Crystal record: Ta2NbV3 (R-3m)

Ta2NbV3 was built from TaV2 (Fd-3m) by replacing 25% of the V by Nb in an ordered pattern.

Method
Our DFT code relaxed the cell in r2SCAN, with our DFT code's soft PAW datasets, plane waves to 500 eV, Gaussian smearing of 0.1 eV. A copy was also relaxed with the hybrid HSE06 (our DFT code), PBEsol (our DFT code) and the machine-learned potential PET-OMAD-S.

Computing times, on virtual CPUs of a shared AMD EPYC server
Method | k-points | One run
r2SCAN (our DFT code) | 9×9×9 | 47 s on 1 CPU
PBEsol (our DFT code) | 9×9×9 | 42 s on 1 CPU
TPSS (VASP) | 9×9×9 | not given
r2SCAN-L (VASP) | 9×9×9 | not given
HSE06 (our DFT code) | 7×7×7 | 65 s on 4 CPUs
PET-OMAD-S | n/a | under 1 s on 1 CPU
One run is the wall time to compute the 6-atom cell from scratch, at fixed geometry with those k-points, plus any analysis of its bands, orbitals and charges, which differs between methods.

HSE06 tends to make a metal's bands too wide and its moments too large, so a GGA is often nearer to measurement. The density of states is a broadened average over interpolated bands, and can be 20% or more from the value at the Fermi level itself.

Properties
Property | r2SCAN | HSE06 | PBEsol | PET-OMAD-S
Formation energy (eV/atom) | −0.049 | −0.098 | −0.033 | −0.002
Volume per atom (Å³) | 15.80 | 15.64 | 15.47 | 15.43
Bulk modulus (GPa) | n/a | 216 | 206 | 179
Density of states within 0.4 eV of E_F (states/eV per atom) | 1.07 | 0.78 | 1.12 | n/a
Shear modulus (GPa) | n/a | 50 | 58 | 43
Debye temperature from elasticity (K) | n/a | 291 | 311 | 270

It has no band gap in r2SCAN, and the states at the Fermi level are mainly V d and Ta d. It has none in HSE06 either.

Stability
At 0 K, r2SCAN finds no imaginary vibration at the zone centre. Its r2SCAN energy of mixing from TaV2 and TaNb2 in the Fd-3m structure is +15 meV/atom.

Structure
data_Ta2NbV3
_symmetry_space_group_name_H-M 'R-3m'
_symmetry_Int_Tables_number 166
_cell_length_a 5.125
_cell_length_b 5.125
_cell_length_c 12.501
_cell_angle_alpha 90
_cell_angle_beta 90
_cell_angle_gamma 120
loop_
_atom_site_label
_atom_site_fract_x
_atom_site_fract_y
_atom_site_fract_z
Nb1 0 0 0
V1 0 0.5 0.5
Ta1 0 0 0.376